Relaxed structures: Co3O4

In Co3O4, every Co atom was replaced by Ni or Zn. Each began in the structure of Co3O4, and the atoms and the lattice relaxed within its symmetry.

Zn3O4 (Fd-3m), held on the lattice of Co3O4, relaxed in PBEsol (VASP):
{"group": "Fd-3m", "origin": 2, "cell": {"a": 7.981}, "sites": [["O", "32e", 0.0073, 0.0073, 0.7427], ["Zn", "8a", 0.125, 0.125, 0.125], ["Zn", "16d", 0, 0, 0.5]]}
